Relaxed structures: ScInN2

Hydrostatic pressure was applied to ScInN2. The atoms and the lattice relaxed at each pressure.

ScInN2 (R-3m), relaxed in r2SCAN (VASP):
{"group": "R-3m", "cell": {"a": 3.265, "c": 15.689}, "sites": [["In", "3a", 0, 0, 0], ["N", "6c", 0, 0, 0.2463], ["Sc", "3b", 0, 0, 0.5]]}

ScInN2 (R-3m), relaxed in BLYP (Quantum ESPRESSO):
{"group": "R-3m", "cell": {"a": 3.316, "c": 15.928}, "sites": [["In", "3a", 0, 0, 0], ["N", "6c", 0, 0, 0.2453], ["Sc", "3b", 0, 0, 0.5]]}

ScInN2 (R-3m), at 5 GPa, relaxed in r2SCAN (VASP):
{"group": "R-3m", "cell": {"a": 3.241, "c": 15.555}, "sites": [["In", "3a", 0, 0, 0], ["N", "6c", 0, 0, 0.2463], ["Sc", "3b", 0, 0, 0.5]]}

ScInN2 (R-3m), at 5 GPa, relaxed in PBEsol (VASP):
{"group": "R-3m", "cell": {"a": 3.227, "c": 15.432}, "sites": [["In", "3a", 0, 0, 0], ["N", "6c", 0, 0, 0.2457], ["Sc", "3b", 0, 0, 0.5]]}

ScInN2 (R-3m), at 5 GPa, relaxed in WC (SIESTA):
{"group": "R-3m", "cell": {"a": 3.236, "c": 15.481}, "sites": [["In", "3a", 0, 0, 0], ["N", "6c", 0, 0, 0.2451], ["Sc", "3b", 0, 0, 0.5]]}

ScInN2 (R-3m), at 10 GPa, relaxed in r2SCAN (VASP):
{"group": "R-3m", "cell": {"a": 3.218, "c": 15.433}, "sites": [["In", "3a", 0, 0, 0], ["N", "6c", 0, 0, 0.2463], ["Sc", "3b", 0, 0, 0.5]]}

ScInN2 (R-3m), at 10 GPa, relaxed in PBEsol (VASP):
{"group": "R-3m", "cell": {"a": 3.205, "c": 15.308}, "sites": [["In", "3a", 0, 0, 0], ["N", "6c", 0, 0, 0.2457], ["Sc", "3b", 0, 0, 0.5]]}

ScInN2 (R-3m), at 10 GPa, relaxed in WC (SIESTA):
{"group": "R-3m", "cell": {"a": 3.214, "c": 15.356}, "sites": [["In", "3a", 0, 0, 0], ["N", "6c", 0, 0, 0.2451], ["Sc", "3b", 0, 0, 0.5]]}

ScInN2 (R-3m), at 15 GPa, relaxed in r2SCAN (VASP):
{"group": "R-3m", "cell": {"a": 3.198, "c": 15.322}, "sites": [["In", "3a", 0, 0, 0], ["N", "6c", 0, 0, 0.2463], ["Sc", "3b", 0, 0, 0.5]]}

ScInN2 (R-3m), at 15 GPa, relaxed in PBEsol (VASP):
{"group": "R-3m", "cell": {"a": 3.185, "c": 15.194}, "sites": [["In", "3a", 0, 0, 0], ["N", "6c", 0, 0, 0.2457], ["Sc", "3b", 0, 0, 0.5]]}

ScInN2 (R-3m), at 15 GPa, relaxed in BLYP (Quantum ESPRESSO):
{"group": "R-3m", "cell": {"a": 3.236, "c": 15.492}, "sites": [["In", "3a", 0, 0, 0], ["N", "6c", 0, 0, 0.2455], ["Sc", "3b", 0, 0, 0.5]]}

ScInN2 (R-3m), at 15 GPa, relaxed in WC (SIESTA):
{"group": "R-3m", "cell": {"a": 3.193, "c": 15.238}, "sites": [["In", "3a", 0, 0, 0], ["N", "6c", 0, 0, 0.2451], ["Sc", "3b", 0, 0, 0.5]]}
